Relaxed structures from a DFT study of Ge on Zr's site in ZrO2 (P42/nmc)

They can include metastable forms and reference structures, such as a clean host or a free molecule. Learned potentials proposed many of the starting structures, and made any amorphous part.

A periodic cell (GeO40Zr19, charge +1, net moment 1 μB), relaxed in HSE06:
60
Lattice="3.6008 7.2017 -5.2272 3.6008 7.2017 5.2272 7.2017 -3.6008 -5.2272" pbc="T T T"
O 9.922 2.784 -8.121
O 8.097 4.465 -7.601
Zr 6.347 4.479 -6.587
Zr 9.94 4.518 -6.529
O 6.245 6.23 -5.552
O 10 2.698 -5.492
O 6.328 2.79 -5.469
O 9.884 6.349 -5.465
O 13.476 9.963 -5.499
O 8.059 0.937 -4.98
O 8.213 4.501 -4.993
O 11.861 8.07 -4.968
O 8.01 8.107 -4.882
Zr 8.142 -0.873 -3.951
Zr 4.483 6.22 -3.96
Zr 8.089 2.72 -3.913
Zr 8.082 6.273 -3.935
Zr 8.081 9.936 -3.928
Zr 11.695 9.913 -3.935
Zr 4.521 2.673 -3.843
Zr 11.64 6.383 -3.83
O 6.293 6.036 -2.993
O 6.308 10.208 -2.956
O 9.912 2.588 -2.885
O 2.68 2.654 -2.906
O 9.851 9.799 -2.859
O 6.372 -1.042 -2.849
O 6.302 2.816 -2.849
O 9.832 6.476 -2.834
O 8.017 0.956 -2.355
O 8.177 4.475 -2.363
O 11.719 8.133 -2.351
O 8.176 11.79 -2.363
O 4.54 0.907 -2.274
O 4.45 4.479 -2.346
O 4.715 8.029 -2.293
O 7.833 8.106 -2.209
Ge 6.255 7.955 -1.387
Zr 6.278 11.762 -1.404
Zr 2.676 0.9 -1.293
Zr 6.307 0.908 -1.257
Zr 2.684 4.533 -1.329
Zr 6.314 4.512 -1.349
Zr 9.898 4.518 -1.271
Zr 9.843 8.133 -1.238
O 6.286 6.478 -0.393
O 2.707 2.746 -0.298
O 6.111 9.431 -0.341
O 6.365 2.659 -0.243
O 9.961 6.269 -0.241
O 7.814 11.573 0.239
O 0.984 0.886 0.318
O 4.664 4.512 0.258
O 8.005 4.553 0.259
O 4.382 8.182 0.338
O 8.415 8.11 0.403
Zr 4.534 6.259 1.32
Zr 8.187 6.312 1.329
O 6.347 6.391 2.27
O 4.448 8.119 2.912

A periodic cell (GeO40Zr19, charge +4), relaxed in DD-RSH-CAM:
60
Lattice="3.6008 7.2017 -5.2272 3.6008 7.2017 5.2272 7.2017 -3.6008 -5.2272" pbc="T T T"
O 10.021 2.873 -8.04
O 9.846 6.105 -7.975
O 8.017 4.465 -7.597
Zr 6.212 4.458 -6.526
Zr 9.971 4.521 -6.455
O 6.025 2.686 -5.455
O 6.256 6.315 -5.496
O 9.896 2.656 -5.427
O 9.935 6.319 -5.413
O 13.432 10.004 -5.447
O 7.948 0.979 -5.054
O 8.093 4.481 -5.007
O 4.381 4.654 -5.009
O 8.15 8.102 -4.972
O 11.827 8.053 -4.989
Zr 7.788 -0.78 -3.974
Zr 8.39 9.944 -4.029
Zr 8.107 2.747 -3.906
Zr 11.704 6.24 -3.895
Zr 8.13 6.303 -3.942
Zr 4.615 6.434 -3.901
Zr 11.811 9.884 -3.914
Zr 4.521 2.994 -3.846
O 4.629 0.905 -3.668
O 6.351 6.08 -2.958
O 9.874 2.589 -2.809
O 2.696 2.68 -2.847
O 6.362 2.814 -2.804
O 9.917 6.501 -2.822
O 9.983 9.822 -2.822
O 8.148 0.683 -2.376
O 4.489 4.529 -2.397
O 8.223 4.544 -2.399
O 11.808 8.222 -2.411
O 8.023 11.475 -2.383
O 4.543 0.87 -2.251
O 4.853 8.212 -2.263
O 7.911 8.247 -2.22
Zr 6.379 4.599 -1.372
Zr 2.729 4.658 -1.393
Zr 9.999 8.176 -1.397
Zr 2.55 0.828 -1.321
Zr 9.851 4.59 -1.251
Ge 6.375 8.153 -1.295
Zr 6.449 0.874 -1.175
Zr 6.318 11.819 -1.236
O 6.424 9.704 -0.379
O 2.773 2.789 -0.329
O 6.547 6.644 -0.344
O 6.394 2.656 -0.207
O 9.737 6.398 -0.158
O 0.909 1.007 0.238
O 8 4.485 0.197
O 4.787 4.617 0.197
O 4.292 8.078 0.347
O 2.701 2.873 1.085
Zr 4.4 6.31 1.315
Zr 8.004 6.043 1.43
O 6.186 6.298 2.401
O 4.411 8.137 2.889

A periodic cell (GeO40Zr19, charge +3, net moment 1 μB), relaxed in DD-RSH-CAM:
60
Lattice="3.6008 7.2017 -5.2272 3.6008 7.2017 5.2272 7.2017 -3.6008 -5.2272" pbc="T T T"
O 9.861 2.769 -8.149
O 8.033 4.48 -7.649
Zr 9.831 4.469 -6.659
Zr 6.304 4.441 -6.572
O 6.211 6.215 -5.597
O 10.274 2.814 -5.537
O 13.498 10.012 -5.527
O 6.31 2.778 -5.412
O 10.025 6.193 -5.368
O 8.194 4.443 -5.067
O 8.247 0.981 -4.924
O 8.134 8.02 -4.885
O 11.891 8.059 -4.94
Zr 4.376 6.236 -4.042
Zr 8.139 6.18 -4.004
Zr 8.15 -0.846 -3.936
Zr 8.059 2.709 -3.868
Zr 8.021 9.829 -3.899
Zr 11.637 9.941 -3.947
Zr 4.561 2.725 -3.784
Zr 11.575 6.569 -3.594
O 6.297 6.253 -3.051
O 9.912 2.61 -2.92
O 2.706 2.756 -2.876
O 6.287 10.193 -2.894
O 6.335 -0.987 -2.805
O 6.309 2.816 -2.811
O 9.816 9.804 -2.834
O 9.743 6.508 -2.743
O 8.148 4.51 -2.395
O 4.51 4.553 -2.371
O 8.178 11.842 -2.414
O 8.001 0.977 -2.33
O 4.619 8.031 -2.322
O 4.543 0.919 -2.246
O 11.686 8.149 -2.247
O 7.824 8.182 -2.22
Ge 6.234 7.557 -1.749
Zr 6.281 11.881 -1.464
Zr 2.633 0.881 -1.345
Zr 6.331 4.388 -1.297
Zr 2.754 4.513 -1.279
Zr 6.306 0.795 -1.206
Zr 9.879 4.62 -1.25
Zr 9.723 8.181 -1.224
O 6.221 6.353 -0.457
O 5.976 8.973 -0.367
O 2.738 2.681 -0.27
O 6.415 2.614 -0.232
O 9.949 6.36 -0.189
O 4.605 4.401 0.24
O 8.025 4.571 0.246
O 7.775 11.552 0.192
O 0.936 0.915 0.272
O 8.302 8.166 0.402
O 5.056 8.508 0.392
Zr 4.539 6.143 1.278
Zr 8.166 6.372 1.329
O 6.321 6.485 2.216
O 4.398 8.234 2.846

A periodic cell (GeO40Zr19, charge +2), relaxed in DD-RSH-CAM:
60
Lattice="3.6008 7.2017 -5.2272 3.6008 7.2017 5.2272 7.2017 -3.6008 -5.2272" pbc="T T T"
O 9.905 2.831 -8.164
O 8.02 4.4 -7.644
Zr 9.835 4.435 -6.646
Zr 6.307 4.472 -6.553
O 6.329 2.745 -5.523
O 10.183 2.711 -5.528
O 6.294 6.22 -5.522
O 10.157 6.179 -5.47
O 13.431 9.944 -5.513
O 8.151 0.917 -5.002
O 4.304 4.434 -5.028
O 8.219 4.448 -5.038
O 11.827 8.125 -5.025
O 8.103 7.985 -4.927
Zr 8.098 -0.894 -3.952
Zr 4.481 6.23 -3.96
Zr 11.654 9.959 -3.984
Zr 4.48 2.704 -3.918
Zr 8.075 2.667 -3.905
Zr 8.069 6.157 -3.908
Zr 8.043 9.803 -3.923
Zr 11.672 6.552 -3.819
O 6.289 5.979 -3.003
O 6.277 10.181 -2.998
O 6.303 -1.092 -2.88
O 9.885 2.462 -2.896
O 2.701 2.633 -2.878
O 6.276 2.844 -2.924
O 9.836 9.693 -2.925
O 9.804 6.523 -2.841
O 7.976 0.881 -2.393
O 4.413 4.498 -2.387
O 8.177 4.454 -2.395
O 11.751 8.116 -2.372
O 8.175 11.671 -2.404
O 4.581 0.839 -2.29
O 4.697 8.079 -2.18
O 7.77 8.128 -2.211
Zr 6.256 4.482 -1.412
Zr 6.249 11.66 -1.397
Zr 2.824 0.841 -1.271
Zr 2.706 4.462 -1.296
Ge 6.239 8.092 -1.278
Zr 9.799 8.114 -1.289
Zr 6.354 0.802 -1.227
Zr 9.771 4.512 -1.178
O 6.416 2.621 -0.326
O 2.758 2.654 -0.294
O 6.153 6.562 -0.346
O 6.145 9.608 -0.335
O 9.943 6.289 -0.242
O 4.663 4.359 0.184
O 7.991 4.599 0.206
O 0.944 0.868 0.305
O 8.347 8.118 0.367
Zr 4.506 5.993 1.335
Zr 8.123 6.368 1.326
O 4.318 8.077 1.552
O 6.317 6.343 2.328
O 4.431 8.1 2.967

A periodic cell (GeO40Zr19), relaxed in DD-RSH-CAM:
60
Lattice="3.6008 7.2017 -5.2272 3.6008 7.2017 5.2272 7.2017 -3.6008 -5.2272" pbc="T T T"
O 9.946 2.819 -8.127
O 8.092 4.452 -7.566
Zr 6.337 4.488 -6.573
Zr 9.957 4.494 -6.486
O 6.297 6.263 -5.569
O 9.882 2.634 -5.516
O 6.327 2.762 -5.516
O 9.874 6.358 -5.511
O 13.457 9.913 -5.505
O 8.003 0.899 -4.956
O 4.334 4.444 -4.967
O 8.204 4.499 -4.956
O 8.03 8.125 -4.876
O 11.823 8.057 -4.945
Zr 8.12 -0.889 -3.937
Zr 4.515 2.683 -3.908
Zr 8.104 2.699 -3.921
Zr 4.505 6.234 -3.942
Zr 8.088 6.287 -3.936
Zr 11.638 6.296 -3.902
Zr 11.704 9.899 -3.924
Zr 8.101 9.967 -3.944
O 2.677 2.624 -2.969
O 6.297 5.986 -3.024
O 6.31 10.214 -3.023
O 6.359 -1.068 -2.877
O 9.905 2.598 -2.889
O 6.303 2.801 -2.889
O 9.85 6.47 -2.878
O 9.861 9.783 -2.899
O 4.541 0.891 -2.276
O 8.04 0.924 -2.328
O 4.445 4.468 -2.334
O 8.169 4.477 -2.329
O 11.718 8.152 -2.339
O 8.163 11.733 -2.334
O 4.763 8.101 -2.212
O 7.844 8.096 -2.21
Zr 6.308 4.551 -1.358
Zr 6.299 11.65 -1.358
Zr 2.703 0.899 -1.31
Zr 6.315 0.932 -1.269
Zr 2.669 4.509 -1.346
Zr 9.894 4.465 -1.27
Ge 6.303 8.099 -1.309
Zr 9.851 8.104 -1.261
O 6.3 6.558 -0.409
O 6.306 9.641 -0.408
O 2.71 2.735 -0.34
O 6.354 2.687 -0.278
O 9.937 6.241 -0.283
O 7.986 4.544 0.283
O 4.671 4.554 0.261
O 0.975 0.874 0.351
O 4.192 8.106 0.404
O 8.416 8.095 0.404
Zr 4.491 6.316 1.318
Zr 8.17 6.303 1.326
O 6.328 6.376 2.258
O 4.466 8.108 2.95

A periodic cell (GeO40Zr19, charge -1, net moment 1 μB), relaxed in DD-RSH-CAM:
60
Lattice="3.6008 7.2017 -5.2272 3.6008 7.2017 5.2272 7.2017 -3.6008 -5.2272" pbc="T T T"
O 9.912 2.725 -8.142
O 8.117 4.493 -7.547
Zr 6.34 4.502 -6.545
Zr 9.96 4.506 -6.514
O 6.345 2.73 -5.541
O 9.866 2.666 -5.541
O 6.312 6.293 -5.548
O 9.876 6.343 -5.536
O 13.498 9.889 -5.524
O 8.067 0.89 -4.926
O 4.458 4.479 -4.936
O 8.141 4.507 -4.928
O 8.066 8.12 -4.913
O 11.729 8.091 -4.928
Zr 8.112 -0.912 -3.923
Zr 4.494 2.69 -3.921
Zr 8.104 2.699 -3.92
Zr 4.51 6.276 -3.917
Zr 8.092 6.304 -3.922
Zr 11.681 6.29 -3.925
Zr 8.098 9.925 -3.915
Zr 11.705 9.9 -3.922
O 6.301 6.082 -2.981
O 6.303 10.119 -2.981
O 6.322 -0.944 -2.909
O 2.683 2.662 -2.931
O 6.294 2.738 -2.918
O 9.914 2.662 -2.919
O 9.883 6.348 -2.91
O 9.898 9.877 -2.915
O 4.511 0.906 -2.295
O 8.074 0.941 -2.303
O 4.461 4.47 -2.307
O 8.137 4.461 -2.304
O 4.583 8.099 -2.304
O 8.022 8.104 -2.302
O 11.694 8.11 -2.319
O 8.148 11.731 -2.308
Zr 2.7 0.896 -1.312
Zr 6.303 0.934 -1.301
Zr 2.667 4.496 -1.318
Zr 9.906 4.462 -1.301
Zr 6.299 4.554 -1.332
Ge 6.304 8.1 -1.308
Zr 9.85 8.092 -1.288
Zr 6.313 11.649 -1.332
O 2.697 2.704 -0.32
O 6.312 2.71 -0.298
O 9.933 6.257 -0.31
O 6.306 6.379 -0.316
O 6.301 9.821 -0.317
O 0.939 0.879 0.313
O 4.548 4.519 0.291
O 8.08 4.506 0.298
O 4.285 8.101 0.362
O 8.32 8.1 0.363
Zr 4.513 6.31 1.308
Zr 8.126 6.306 1.298
O 6.324 6.338 2.295
O 4.495 8.094 2.93

A periodic cell (GeO40Zr19, charge -2), relaxed in DD-RSH-CAM:
60
Lattice="3.6008 7.2017 -5.2272 3.6008 7.2017 5.2272 7.2017 -3.6008 -5.2272" pbc="T T T"
O 9.883 2.578 -8.158
O 8.155 4.539 -7.539
Zr 6.349 4.509 -6.508
Zr 9.939 4.517 -6.514
O 6.372 2.692 -5.562
O 9.837 2.705 -5.561
O 9.858 6.33 -5.563
O 6.35 6.324 -5.516
O 13.542 9.85 -5.532
O 8.092 8.131 -4.977
O 8.131 0.885 -4.903
O 4.625 4.497 -4.903
O 8.076 4.513 -4.903
O 11.584 8.12 -4.913
Zr 8.107 -0.945 -3.933
Zr 4.462 2.697 -3.912
Zr 8.104 2.698 -3.922
Zr 4.496 6.301 -3.913
Zr 8.101 6.342 -3.933
Zr 11.705 6.305 -3.931
Zr 8.109 9.896 -3.915
Zr 11.704 9.9 -3.923
O 6.307 -0.772 -2.944
O 2.67 2.688 -2.87
O 6.29 2.673 -2.941
O 9.919 2.728 -2.94
O 6.302 6.161 -2.936
O 9.9 6.175 -2.941
O 6.306 10.039 -2.934
O 9.925 10.026 -2.931
O 4.369 8.103 -2.461
O 8.238 8.103 -2.461
O 4.477 0.947 -2.33
O 8.112 0.974 -2.281
O 8.097 4.43 -2.283
O 4.47 4.451 -2.283
O 11.655 8.063 -2.312
O 8.137 11.752 -2.283
Zr 2.704 0.898 -1.308
Zr 6.293 0.941 -1.336
Zr 2.661 4.488 -1.28
Zr 6.283 4.532 -1.33
Zr 9.915 4.456 -1.336
Ge 6.303 8.102 -1.302
Zr 9.871 8.082 -1.288
Zr 6.323 11.667 -1.329
O 2.657 2.672 -0.289
O 6.27 2.748 -0.305
O 9.954 6.268 -0.334
O 6.305 6.167 -0.158
O 6.304 10.03 -0.159
O 0.914 0.865 0.25
O 4.38 4.501 0.325
O 8.227 4.48 0.314
O 4.37 8.101 0.317
O 8.237 8.098 0.316
Zr 4.544 6.299 1.313
Zr 8.102 6.294 1.297
O 6.334 6.314 2.359
O 4.53 8.057 2.897

A periodic cell (GeO40Zr19, charge +1, net moment 1 μB), relaxed in DD-RSH-CAM:
60
Lattice="3.6008 7.2017 -5.2272 3.6008 7.2017 5.2272 7.2017 -3.6008 -5.2272" pbc="T T T"
O 9.925 2.776 -8.134
O 8.102 4.465 -7.574
Zr 6.344 4.485 -6.588
Zr 9.951 4.52 -6.497
O 6.252 6.236 -5.555
O 9.969 2.685 -5.509
O 6.331 2.79 -5.479
O 9.87 6.357 -5.461
O 13.468 9.961 -5.512
O 8.048 0.934 -4.961
O 8.209 4.506 -4.964
O 11.871 8.039 -4.954
O 8.006 8.116 -4.867
Zr 4.473 6.219 -3.97
Zr 8.139 -0.875 -3.949
Zr 8.09 2.718 -3.917
Zr 8.071 6.281 -3.935
Zr 11.697 9.896 -3.922
Zr 8.08 9.956 -3.931
Zr 4.532 2.676 -3.84
Zr 11.598 6.348 -3.816
O 2.673 2.636 -2.959
O 6.28 6.072 -2.982
O 6.308 10.215 -2.983
O 9.912 2.606 -2.895
O 6.307 2.813 -2.856
O 9.847 9.8 -2.868
O 6.379 -1.035 -2.844
O 9.815 6.467 -2.828
O 8.177 11.792 -2.355
O 4.543 0.915 -2.257
O 8.028 0.963 -2.34
O 4.453 4.47 -2.338
O 8.163 4.485 -2.337
O 4.71 8.034 -2.283
O 11.707 8.132 -2.334
O 7.842 8.099 -2.207
Ge 6.259 7.876 -1.449
Zr 6.291 11.793 -1.421
Zr 2.678 0.902 -1.298
Zr 6.313 0.906 -1.259
Zr 2.676 4.53 -1.338
Zr 6.312 4.489 -1.338
Zr 9.886 4.526 -1.261
Zr 9.845 8.133 -1.225
O 6.298 6.463 -0.401
O 6.226 9.412 -0.447
O 2.703 2.747 -0.328
O 6.372 2.654 -0.247
O 9.953 6.27 -0.242
O 7.825 11.58 0.246
O 0.976 0.884 0.334
O 4.662 4.532 0.266
O 8.007 4.545 0.286
O 4.38 8.188 0.348
O 8.419 8.108 0.422
Zr 4.529 6.314 1.302
Zr 8.193 6.31 1.341
O 6.346 6.403 2.259
O 4.442 8.129 2.936

A periodic cell (GeO40Zr19, charge +4), relaxed in r2SCAN:
60
Lattice="3.6008 7.2017 -5.2272 3.6008 7.2017 5.2272 7.2017 -3.6008 -5.2272" pbc="T T T"
O 10.017 2.888 -8.019
O 9.827 6.133 -7.96
O 8.026 4.443 -7.616
Zr 6.226 4.456 -6.526
Zr 9.957 4.523 -6.458
O 6.276 6.307 -5.471
O 6.033 2.672 -5.428
O 9.889 2.665 -5.395
O 9.927 6.322 -5.396
O 13.454 10.007 -5.422
O 7.965 0.958 -5.078
O 8.088 4.471 -5.034
O 4.402 4.653 -5.024
O 11.846 8.049 -5.003
O 8.121 8.113 -5.013
Zr 7.787 -0.794 -3.961
Zr 8.384 9.937 -4.01
Zr 8.107 2.73 -3.901
Zr 4.517 2.992 -3.853
Zr 11.713 6.243 -3.899
Zr 8.115 6.306 -3.95
Zr 4.605 6.444 -3.896
Zr 11.809 9.887 -3.913
O 4.637 0.905 -3.706
O 6.344 6.127 -2.914
O 9.88 2.605 -2.779
O 2.709 2.667 -2.813
O 6.35 2.793 -2.777
O 9.906 6.488 -2.812
O 9.985 9.819 -2.8
O 8.158 0.702 -2.404
O 8.206 4.538 -2.435
O 4.489 4.551 -2.405
O 11.807 8.197 -2.431
O 8.021 11.474 -2.399
O 4.542 0.872 -2.25
O 4.829 8.25 -2.299
O 7.907 8.259 -2.253
Zr 6.372 4.593 -1.362
Zr 2.727 4.65 -1.371
Zr 9.993 8.165 -1.391
Zr 2.57 0.832 -1.314
Zr 9.85 4.588 -1.272
Ge 6.358 8.149 -1.295
Zr 6.446 0.878 -1.197
Zr 6.322 11.821 -1.237
O 2.777 2.786 -0.326
O 6.542 6.628 -0.316
O 6.439 9.712 -0.347
O 6.412 2.652 -0.193
O 9.7 6.404 -0.154
O 0.906 1.018 0.221
O 7.998 4.478 0.169
O 4.772 4.604 0.191
O 4.338 8.077 0.299
O 2.696 2.879 1.127
Zr 4.414 6.311 1.319
Zr 7.999 6.045 1.41
O 6.192 6.288 2.422
O 4.415 8.139 2.865

A periodic cell (GeO40Zr19, charge +3, net moment 1 μB), relaxed in DD-RSH-CAM:
60
Lattice="3.6008 7.2017 -5.2272 3.6008 7.2017 5.2272 7.2017 -3.6008 -5.2272" pbc="T T T"
O 9.987 2.802 -8.062
O 10.063 6.093 -7.968
O 8.119 4.455 -7.477
Zr 6.245 4.491 -6.504
Zr 10.082 4.422 -6.449
O 5.926 2.588 -5.539
O 6.264 6.324 -5.498
O 13.391 9.989 -5.458
O 9.894 2.625 -5.413
O 9.855 6.241 -5.415
O 8.008 0.962 -5.066
O 4.395 4.601 -4.985
O 11.779 8.029 -4.985
O 8.066 8.087 -4.953
O 7.953 4.421 -4.925
Zr 8.064 -0.776 -4.005
Zr 11.768 9.86 -3.951
Zr 8.225 9.967 -4.042
Zr 8.145 2.697 -3.867
Zr 4.462 2.861 -3.948
Zr 8.053 6.246 -3.935
Zr 11.637 6.23 -3.895
Zr 4.584 6.376 -3.898
Zr 4.631 -1.165 -3.596
O 2.683 2.514 -3.014
O 6.304 9.947 -3.046
O 6.29 2.794 -2.919
O 6.316 6.011 -2.892
O 9.944 9.833 -2.922
O 9.896 2.582 -2.812
O 9.866 6.388 -2.803
O 4.606 0.764 -2.385
O 8.056 0.892 -2.394
O 4.427 4.365 -2.415
O 11.774 8.123 -2.423
O 8.093 11.649 -2.373
O 8.202 4.422 -2.329
O 7.983 8.175 -2.324
O 4.782 8.018 -2.216
Ge 6.37 8.643 -1.747
Zr 6.322 4.325 -1.461
Zr 9.972 8.132 -1.432
Zr 2.772 0.922 -1.349
Zr 2.699 4.559 -1.342
Zr 6.273 11.817 -1.298
Zr 6.322 0.781 -1.249
Zr 9.897 4.608 -1.205
O 6.386 9.851 -0.458
O 2.789 2.786 -0.369
O 6.626 7.231 -0.37
O 6.307 2.591 -0.301
O 9.782 6.409 -0.14
O 4.826 4.65 0.191
O 0.867 0.983 0.343
O 7.917 4.542 0.289
O 7.546 7.696 0.39
O 4.302 8.04 0.402
Zr 4.443 6.278 1.44
O 6.297 6.245 2.351
O 4.46 8.084 2.983
